Monoclinic Na2Co2SeO6 from first principles

The starting structure is that of Li2Cu2TeO6 (C2/m), with Cu replaced by Co, Te replaced by Se, and Li replaced by Na.

VASP relaxed the atoms and the lattice in PBE+U, with PBE PAW potentials (O, Na_pv, Co, Se), a 520 eV cutoff, Gaussian smearing of 0.05 eV, U = 3.32 eV on Co d and 5×5×4 k-points along the computed cell's own vectors. r2SCAN was run once at that geometry, with no U, from the same starting spins. The spins are collinear and spin–orbit coupling is left out, so no moment has an orbital part. An atom's moment is the part within a sphere round it, so the atoms' moments needn't add up to the cell's. In a test, such moments on V to Ni lay typically 0.2 to 0.4 μB from measured ordered moments. In a test, a search of spin orders like the one below ended with antiparallel spins for three in four known antiferromagnets, and with parallel ones for seven in eight ferromagnets.

Computing times, on virtual CPUs of a shared Intel Xeon server
Method | k-points | Work | Runs | Total CPU time
PBE+U (VASP) | 5×5×4 | 1 cell of 11 atoms, relaxed | 25 | 4.5 h
r2SCAN (VASP) | 5×5×4 | 1 cell of 11 atoms, fixed geometry | 1 | 19 min
A total includes any relaxation, mostly from another method's geometry, and further runs for band edges, spin states, other properties or references, whose cells and meshes can differ.

The atoms moved far, or the cell changed much in shape, as it relaxed. So its bonds may not be those of the starting structure. The PBE+U formation energy is against the pure elements, each relaxed by the same method but with no U on Co. It includes the fitted corrections of Wang et al. (2021) that the Materials Project uses: −0.687 eV for each O and −1.638 eV for each Co. In a test on known compounds, such values lay typically 0.05 eV per atom from measured enthalpies, and over 0.18 in one case of ten. It doesn't show whether the crystal is stable against other compounds.

The crystal is monoclinic (C2/m). Its 11-atom cell in extended XYZ format, in Å:
11
Lattice="2.6298 -4.475 0.0909 2.6298 4.475 0.0909 -2.0468 0 5.416" pbc="T T T"
O -0.481 0 4.44
O 3.693 0 1.158
O 2.493 1.352 4.53
O 2.493 -1.352 4.53
O 0.72 -1.352 1.068
O 0.72 1.352 1.068
Na 1.606 -2.931 2.799
Na 1.606 2.931 2.799
Co 2.63 1.479 0.091
Co 2.63 -1.479 0.091
Se 0 0 0

Spin moments in μB, in the same order of atoms:
PBE+U: 0.00 0.00 0.00 0.00 0.00 0.00 0.00 0.00 2.69 −2.69 0.00
r2SCAN: 0.00 0.00 −0.01 0.01 0.01 −0.01 0.00 0.00 2.66 −2.66 0.00

Property | Method and value
Net spin moment of the 11-atom cell | PBE+U gives 0.00 μB, r2SCAN gives 0.00 μB
Formation energy | PBE+U gives −1.487 eV/atom
Volume | PBE+U gives 11.74 Å³ per atom

In PBE+U the state given has antiparallel spins that cancel, and a gap at the computed k-points. Its spins started with sizes of 4 μB on Co. The crystal was first relaxed from a start with parallel spins, and two other patterns of signs were then tried at that geometry. The lower lay 290 meV per atom of Co below the first state, so it was relaxed in its turn and is the one given. The first had parallel spins, with a net moment of 6.00 μB for this cell. An order that wasn't tried may lie lower. The same was done from low starting moments on Co, which ended 90 meV per atom higher, with up to 1.0 μB on Co. The relaxation kept the symmetry of the atoms and their starting spins. Any distortions of under 0.02 Å were then averaged out.